Relaxed structures: MgCd2SeSTe

Biaxial strain was applied to MgCd2SeSTe in the (001) plane. Positive strain is tensile. Indices refer to the conventional cell of the ordered crystal (Cm). The atoms and the rest of the lattice relaxed, so that the only stress is the imposed one.

MgCd2SeSTe (Cm), relaxed in vdW-DF2 (VASP):
{"group": "Cm", "cell": {"a": 14.75, "b": 4.492, "c": 6.318, "beta": 115.27}, "sites": [["Cd", "2a", 0.1712, 0, 0.1948], ["Cd", "2a", 0.3225, 0.5, 0.8276], ["Mg", "2a", 0.0067, 0.5, 0.4743], ["S", "2a", 0.1626, 0.5, 0.4197], ["Se", "2a", 0.3362, 0, 0.0961], ["Te", "2a", 0.0008, 0, 0.7375]]}

MgCd2SeSTe (Cm), +1% biaxial strain in the (001) plane, relaxed in HSE06 (our DFT code):
{"group": "Cm", "cell": {"a": 14.411, "b": 4.392, "c": 6.065, "beta": 114.37}, "sites": [["Cd", "2a", 0.1729, 0, 0.1485], ["Cd", "2a", 0.3222, 0.5, 0.8161], ["Mg", "2a", 0.0065, 0.5, 0.5412], ["S", "2a", 0.1651, 0.5, 0.9118], ["Se", "2a", 0.3332, 0, 0.5763], ["Te", "2a", 0.0001, 0, 0.2562]]}

MgCd2SeSTe (Cm), +1% biaxial strain in the (001) plane, relaxed in PBEsol (our DFT code):
{"group": "Cm", "cell": {"a": 14.309, "b": 4.356, "c": 5.996, "beta": 114.22}, "sites": [["Cd", "2a", 0.1731, 0, 0.1482], ["Cd", "2a", 0.3218, 0.5, 0.8156], ["Mg", "2a", 0.0068, 0.5, 0.5426], ["S", "2a", 0.1662, 0.5, 0.9147], ["Se", "2a", 0.3323, 0, 0.5759], ["Te", "2a", 0.4998, 0.5, 0.2529]]}

MgCd2SeSTe (Cm), +1% biaxial strain in the (001) plane, relaxed in r2SCAN (our DFT code):
{"group": "Cm", "cell": {"a": 14.398, "b": 4.392, "c": 6.049, "beta": 114.33}, "sites": [["Cd", "2a", 0.1732, 0, 0.1483], ["Cd", "2a", 0.3221, 0.5, 0.8161], ["Mg", "2a", 0.0064, 0.5, 0.5412], ["S", "2a", 0.165, 0.5, 0.9119], ["Se", "2a", 0.3333, 0, 0.5764], ["Te", "2a", 0.0002, 0, 0.2561]]}

MgCd2SeSTe (Cm), +1% biaxial strain in the (001) plane, relaxed in vdW-DF2 (VASP):
{"group": "Cm", "cell": {"a": 14.797, "b": 4.538, "c": 6.248, "beta": 114.47}, "sites": [["Cd", "2a", 0.1716, 0, 0.1481], ["Cd", "2a", 0.3228, 0.5, 0.8174], ["Mg", "2a", 0.0072, 0.5, 0.5399], ["S", "2a", 0.1623, 0.5, 0.9052], ["Se", "2a", 0.3359, 0, 0.5756], ["Te", "2a", 0.0002, 0, 0.2638]]}

MgCd2SeSTe (Cm), +2% biaxial strain in the (001) plane, relaxed in HSE06 (our DFT code):
{"group": "Cm", "cell": {"a": 14.445, "b": 4.436, "c": 5.991, "beta": 113.4}, "sites": [["Cd", "2a", 0.1732, 0, 0.1488], ["Cd", "2a", 0.3226, 0.5, 0.8161], ["Mg", "2a", 0.007, 0.5, 0.5423], ["S", "2a", 0.1648, 0.5, 0.9116], ["Se", "2a", 0.3329, 0, 0.5755], ["Te", "2a", 0.4995, 0.5, 0.2557]]}

MgCd2SeSTe (Cm), +2% biaxial strain in the (001) plane, relaxed in PBEsol (our DFT code):
{"group": "Cm", "cell": {"a": 14.345, "b": 4.399, "c": 5.916, "beta": 113.22}, "sites": [["Cd", "2a", 0.1734, 0, 0.1486], ["Cd", "2a", 0.3223, 0.5, 0.8156], ["Mg", "2a", 0.0073, 0.5, 0.5439], ["S", "2a", 0.166, 0.5, 0.9146], ["Se", "2a", 0.332, 0, 0.5749], ["Te", "2a", 0.4991, 0.5, 0.2524]]}

MgCd2SeSTe (Cm), +2% biaxial strain in the (001) plane, relaxed in r2SCAN (our DFT code):
{"group": "Cm", "cell": {"a": 14.433, "b": 4.436, "c": 5.97, "beta": 113.34}, "sites": [["Cd", "2a", 0.1735, 0, 0.1485], ["Cd", "2a", 0.3225, 0.5, 0.8162], ["Mg", "2a", 0.0068, 0.5, 0.5424], ["S", "2a", 0.1647, 0.5, 0.9116], ["Se", "2a", 0.3329, 0, 0.5756], ["Te", "2a", 0.4996, 0.5, 0.2557]]}

MgCd2SeSTe (Cm), +2% biaxial strain in the (001) plane, relaxed in vdW-DF2 (VASP):
{"group": "Cm", "cell": {"a": 14.83, "b": 4.582, "c": 6.177, "beta": 113.52}, "sites": [["Cd", "2a", 0.172, 0, 0.1485], ["Cd", "2a", 0.3231, 0.5, 0.8174], ["Mg", "2a", 0.0078, 0.5, 0.5408], ["S", "2a", 0.1619, 0.5, 0.9049], ["Se", "2a", 0.3356, 0, 0.5749], ["Te", "2a", 0.4996, 0.5, 0.2635]]}

MgCd2SeSTe (Cm), +3% biaxial strain in the (001) plane, relaxed in HSE06 (our DFT code):
{"group": "Cm", "cell": {"a": 14.483, "b": 4.479, "c": 5.916, "beta": 112.42}, "sites": [["Cd", "2a", 0.1735, 0, 0.1491], ["Cd", "2a", 0.323, 0.5, 0.8161], ["Mg", "2a", 0.0075, 0.5, 0.5434], ["S", "2a", 0.1646, 0.5, 0.9114], ["Se", "2a", 0.3326, 0, 0.5747], ["Te", "2a", 0.4989, 0.5, 0.2554]]}

MgCd2SeSTe (Cm), +3% biaxial strain in the (001) plane, relaxed in PBEsol (our DFT code):
{"group": "Cm", "cell": {"a": 14.388, "b": 4.442, "c": 5.831, "beta": 112.21}, "sites": [["Cd", "2a", 0.1736, 0, 0.1489], ["Cd", "2a", 0.3227, 0.5, 0.8155], ["Mg", "2a", 0.0078, 0.5, 0.5453], ["S", "2a", 0.1657, 0.5, 0.9145], ["Se", "2a", 0.3317, 0, 0.5739], ["Te", "2a", 0.4985, 0.5, 0.252]]}

MgCd2SeSTe (Cm), +3% biaxial strain in the (001) plane, relaxed in r2SCAN (our DFT code):
{"group": "Cm", "cell": {"a": 14.475, "b": 4.479, "c": 5.889, "beta": 112.35}, "sites": [["Cd", "2a", 0.1738, 0, 0.1487], ["Cd", "2a", 0.3229, 0.5, 0.8162], ["Mg", "2a", 0.0072, 0.5, 0.5435], ["S", "2a", 0.1644, 0.5, 0.9114], ["Se", "2a", 0.3325, 0, 0.5748], ["Te", "2a", 0.499, 0.5, 0.2553]]}

MgCd2SeSTe (Cm), +3% biaxial strain in the (001) plane, relaxed in vdW-DF2 (VASP):
{"group": "Cm", "cell": {"a": 14.867, "b": 4.627, "c": 6.106, "beta": 112.58}, "sites": [["Cd", "2a", 0.1724, 0, 0.1489], ["Cd", "2a", 0.3234, 0.5, 0.8173], ["Mg", "2a", 0.0083, 0.5, 0.5416], ["S", "2a", 0.1616, 0.5, 0.9045], ["Se", "2a", 0.3354, 0, 0.5743], ["Te", "2a", 0.4991, 0.5, 0.2633]]}

MgCd2SeSTe (Cm), +3% biaxial strain in the (001) plane, other dimensions held, relaxed in HSE06 (our DFT code):
{"group": "Cm", "cell": {"a": 14.558, "b": 4.479, "c": 6.171, "beta": 113.84}, "sites": [["Cd", "2a", 0.1731, 0, 0.1496], ["Cd", "2a", 0.3226, 0.5, 0.8161], ["Mg", "2a", 0.0072, 0.5, 0.5409], ["S", "2a", 0.1648, 0.5, 0.9114], ["Se", "2a", 0.3328, 0, 0.5764], ["Te", "2a", 0.4995, 0.5, 0.2557]]}

MgCd2SeSTe (Cm), +3% biaxial strain in the (001) plane, other dimensions held, relaxed in PBEsol (our DFT code):
{"group": "Cm", "cell": {"a": 14.455, "b": 4.442, "c": 6.107, "beta": 113.72}, "sites": [["Cd", "2a", 0.1734, 0, 0.1495], ["Cd", "2a", 0.3222, 0.5, 0.8156], ["Mg", "2a", 0.0074, 0.5, 0.542], ["S", "2a", 0.166, 0.5, 0.9146], ["Se", "2a", 0.3318, 0, 0.5761], ["Te", "2a", 0.4992, 0.5, 0.2522]]}

MgCd2SeSTe (Cm), +3% biaxial strain in the (001) plane, other dimensions held, relaxed in r2SCAN (our DFT code):
{"group": "Cm", "cell": {"a": 14.543, "b": 4.479, "c": 6.159, "beta": 113.82}, "sites": [["Cd", "2a", 0.1734, 0, 0.1494], ["Cd", "2a", 0.3225, 0.5, 0.816], ["Mg", "2a", 0.007, 0.5, 0.5409], ["S", "2a", 0.1647, 0.5, 0.9115], ["Se", "2a", 0.3328, 0, 0.5765], ["Te", "2a", 0.4996, 0.5, 0.2556]]}

MgCd2SeSTe (Cm), +3% biaxial strain in the (001) plane, other dimensions held, relaxed in vdW-DF2 (VASP):
{"group": "Cm", "cell": {"a": 14.951, "b": 4.627, "c": 6.349, "beta": 113.93}, "sites": [["Cd", "2a", 0.1717, 0, 0.149], ["Cd", "2a", 0.3232, 0.5, 0.8173], ["Mg", "2a", 0.008, 0.5, 0.5404], ["S", "2a", 0.1619, 0.5, 0.9042], ["Se", "2a", 0.3356, 0, 0.5755], ["Te", "2a", 0.4996, 0.5, 0.2637]]}
